Relaxed structures: HfZrN2

In HfZrN2, one Zr atom in 9 was replaced by Sc, Ti or V. All runs used one cell of 36 atoms, in which the atoms and the lattice relaxed.

Sc substituting for Zr in HfZrN2 (P-6m2), 1 in 9, relaxed in r2SCAN (VASP):
{"group": "R3m", "cell": {"a": 9.471, "c": 16.339}, "sites": [["Hf", "9b", 0.2208, 0.1104, 0.4452], ["Hf", "9b", 0.2211, 0.1105, 0.7769], ["Hf", "9b", 0.2216, 0.1108, 0.1112], ["N", "9b", 0.1103, 0.5552, 0.8597], ["N", "9b", 0.1104, 0.5552, 0.0292], ["N", "9b", 0.1106, 0.5553, 0.6961], ["N", "9b", 0.1106, 0.5553, 0.5262], ["N", "9b", 0.1106, 0.5553, 0.1928], ["N", "9b", 0.1107, 0.5553, 0.3627], ["Sc", "3a", 0, 0, 0.6111], ["Zr", "3a", 0, 0, 0.278], ["Zr", "3a", 0, 0, 0.9441], ["Zr", "18c", 0, 0.3345, 0.2778]]}

Sc substituting for Zr in HfZrN2 (P-6m2), 1 in 9, relaxed in PBEsol (VASP):
{"group": "R3m", "cell": {"a": 9.416, "c": 16.22}, "sites": [["Hf", "9b", 0.2211, 0.1106, 0.7785], ["Hf", "9b", 0.2213, 0.1107, 0.1103], ["Hf", "9b", 0.2218, 0.1109, 0.4446], ["N", "9b", 0.1106, 0.5553, 0.1933], ["N", "9b", 0.1107, 0.5553, 0.3623], ["N", "9b", 0.1107, 0.5554, 0.0291], ["N", "9b", 0.1108, 0.5554, 0.5264], ["N", "9b", 0.1108, 0.5554, 0.8598], ["N", "9b", 0.1108, 0.5554, 0.6957], ["Sc", "3a", 0, 0, 0.9444], ["Zr", "3a", 0, 0, 0.2774], ["Zr", "3a", 0, 0, 0.6114], ["Zr", "18c", 0.0003, 0.3345, 0.6111]]}

Ti substituting for Zr in HfZrN2 (P-6m2), 1 in 9, relaxed in r2SCAN (VASP):
{"group": "R3m", "cell": {"a": 9.442, "c": 16.314}, "sites": [["Hf", "9b", 0.2214, 0.1107, 0.1104], ["Hf", "9b", 0.2214, 0.1107, 0.7785], ["Hf", "9b", 0.2221, 0.4443, 0.111], ["N", "9b", 0.1088, 0.2176, 0.0283], ["N", "9b", 0.1089, 0.2178, 0.8606], ["N", "9b", 0.1105, 0.5552, 0.3629], ["N", "9b", 0.1106, 0.5553, 0.8593], ["N", "9b", 0.1107, 0.5554, 0.0293], ["N", "9b", 0.1108, 0.5554, 0.193], ["Ti", "3a", 0, 0, 0.9444], ["Zr", "3a", 0, 0, 0.2775], ["Zr", "3a", 0, 0, 0.6114], ["Zr", "18c", 0.0004, 0.3314, 0.9444]]}

Ti substituting for Zr in HfZrN2 (P-6m2), 1 in 9, relaxed in PBEsol (VASP):
{"group": "R3m", "cell": {"a": 9.39, "c": 16.187}, "sites": [["Hf", "9b", 0.2214, 0.1107, 0.4452], ["Hf", "9b", 0.2216, 0.1108, 0.7772], ["Hf", "9b", 0.222, 0.4441, 0.7776], ["N", "9b", 0.1086, 0.2171, 0.6945], ["N", "9b", 0.1088, 0.2175, 0.5278], ["N", "9b", 0.1106, 0.5553, 0.0293], ["N", "9b", 0.1107, 0.5553, 0.6956], ["N", "9b", 0.1107, 0.5553, 0.5263], ["N", "9b", 0.111, 0.5555, 0.8599], ["Ti", "3a", 0, 0, 0.6111], ["Zr", "3a", 0, 0, 0.2781], ["Zr", "3a", 0, 0, 0.9442], ["Zr", "18c", 0.0002, 0.3314, 0.6111]]}

V substituting for Zr in HfZrN2 (P-6m2), 1 in 9, relaxed in r2SCAN (VASP):
{"group": "R3m", "cell": {"a": 9.419, "c": 16.335}, "sites": [["Hf", "9b", 0.2204, 0.1102, 0.7774], ["Hf", "9b", 0.2207, 0.1104, 0.4447], ["Hf", "9b", 0.2221, 0.111, 0.1111], ["N", "9b", 0.108, 0.216, 0.695], ["N", "9b", 0.1081, 0.2163, 0.5272], ["N", "9b", 0.1091, 0.5546, 0.0292], ["N", "9b", 0.1096, 0.5548, 0.5262], ["N", "9b", 0.1103, 0.5551, 0.8597], ["N", "9b", 0.1105, 0.5553, 0.696], ["V", "3a", 0, 0, 0.6111], ["Zr", "3a", 0, 0, 0.2782], ["Zr", "3a", 0, 0, 0.9442], ["Zr", "18c", 0.0004, 0.3299, 0.6111]]}

V substituting for Zr in HfZrN2 (P-6m2), 1 in 9, relaxed in PBEsol (VASP):
{"group": "R3m", "cell": {"a": 9.366, "c": 16.205}, "sites": [["Hf", "9b", 0.221, 0.1105, 0.7775], ["Hf", "9b", 0.221, 0.1105, 0.4448], ["Hf", "9b", 0.2221, 0.4442, 0.7776], ["N", "9b", 0.1073, 0.2146, 0.6943], ["N", "9b", 0.1076, 0.2152, 0.528], ["N", "9b", 0.1096, 0.5548, 0.0291], ["N", "9b", 0.1099, 0.5549, 0.5264], ["N", "9b", 0.1105, 0.5553, 0.6956], ["N", "9b", 0.1107, 0.5553, 0.8599], ["V", "3a", 0, 0, 0.6112], ["Zr", "3a", 0, 0, 0.2781], ["Zr", "3a", 0, 0, 0.9442], ["Zr", "18c", 0.0001, 0.33, 0.6111]]}
